Relaxed structures: In5PAs3Sb

In In5PAs3Sb, every In atom was replaced by B, Al or Ga. Each began in the structure of In5PAs3Sb, and the atoms and the lattice relaxed within its symmetry.

In5PAs3Sb (R3m), relaxed in r2SCAN:
{"group": "R3m", "cell": {"a": 4.354, "c": 53.419}, "sites": [["As", "3a", 0, 0, 0.0017], ["As", "3a", 0, 0, 0.6027], ["As", "3a", 0, 0, 0.7966], ["In", "3a", 0, 0, 0.0513], ["In", "3a", 0, 0, 0.2532], ["In", "3a", 0, 0, 0.447], ["In", "3a", 0, 0, 0.6523], ["In", "3a", 0, 0, 0.8458], ["P", "3a", 0, 0, 0.399], ["Sb", "3a", 0, 0, 0.2002]]}

B5PAs3Sb (R3m), relaxed in PBEsol:
{"group": "R3m", "cell": {"a": 3.405, "c": 41.763}, "sites": [["As", "3a", 0, 0, 0.2037], ["As", "3a", 0, 0, 0.397], ["As", "3a", 0, 0, 0.9978], ["B", "3a", 0, 0, 0.1549], ["B", "3a", 0, 0, 0.3475], ["B", "3a", 0, 0, 0.5535], ["B", "3a", 0, 0, 0.7465], ["B", "3a", 0, 0, 0.9481], ["P", "3a", 0, 0, 0.6002], ["Sb", "3a", 0, 0, 0.8008]]}

Al5PAs3Sb (R3m), relaxed in r2SCAN:
{"group": "R3m", "cell": {"a": 4.055, "c": 49.774}, "sites": [["Al", "3a", 0, 0, 0.1545], ["Al", "3a", 0, 0, 0.3476], ["Al", "3a", 0, 0, 0.5532], ["Al", "3a", 0, 0, 0.7464], ["Al", "3a", 0, 0, 0.9487], ["As", "3a", 0, 0, 0.2038], ["As", "3a", 0, 0, 0.397], ["As", "3a", 0, 0, 0.9981], ["P", "3a", 0, 0, 0.601], ["Sb", "3a", 0, 0, 0.7997]]}

Al5PAs3Sb (R3m), relaxed in PBEsol:
{"group": "R3m", "cell": {"a": 4.049, "c": 49.701}, "sites": [["Al", "3a", 0, 0, 0.0514], ["Al", "3a", 0, 0, 0.2536], ["Al", "3a", 0, 0, 0.4467], ["Al", "3a", 0, 0, 0.6525], ["Al", "3a", 0, 0, 0.8455], ["As", "3a", 0, 0, 0.0019], ["As", "3a", 0, 0, 0.603], ["As", "3a", 0, 0, 0.7961], ["P", "3a", 0, 0, 0.3989], ["Sb", "3a", 0, 0, 0.2003]]}

Ga5PAs3Sb (R3m), relaxed in r2SCAN:
{"group": "R3m", "cell": {"a": 4.044, "c": 49.573}, "sites": [["As", "3a", 0, 0, 0.0018], ["As", "3a", 0, 0, 0.6028], ["As", "3a", 0, 0, 0.7966], ["Ga", "3a", 0, 0, 0.0514], ["Ga", "3a", 0, 0, 0.2531], ["Ga", "3a", 0, 0, 0.447], ["Ga", "3a", 0, 0, 0.6523], ["Ga", "3a", 0, 0, 0.8458], ["P", "3a", 0, 0, 0.3993], ["Sb", "3a", 0, 0, 0.1999]]}

Ga5PAs3Sb (R3m), held on the lattice of In5PAs3Sb, relaxed in r2SCAN:
{"group": "R3m", "cell": {"a": 4.354, "c": 53.422}, "sites": [["As", "3a", 0, 0, 0.0021], ["As", "3a", 0, 0, 0.6029], ["As", "3a", 0, 0, 0.7967], ["Ga", "3a", 0, 0, 0.0514], ["Ga", "3a", 0, 0, 0.2533], ["Ga", "3a", 0, 0, 0.4468], ["Ga", "3a", 0, 0, 0.6525], ["Ga", "3a", 0, 0, 0.8457], ["P", "3a", 0, 0, 0.3999], ["Sb", "3a", 0, 0, 0.1988]]}

Ga5PAs3Sb (R3m), held on the lattice of In5PAs3Sb, relaxed in PBEsol:
{"group": "R3m", "cell": {"a": 4.335, "c": 53.194}, "sites": [["As", "3a", 0, 0, 0.2037], ["As", "3a", 0, 0, 0.3969], ["As", "3a", 0, 0, 0.9979], ["Ga", "3a", 0, 0, 0.1548], ["Ga", "3a", 0, 0, 0.3471], ["Ga", "3a", 0, 0, 0.5535], ["Ga", "3a", 0, 0, 0.7463], ["Ga", "3a", 0, 0, 0.9484], ["P", "3a", 0, 0, 0.6004], ["Sb", "3a", 0, 0, 0.801]]}
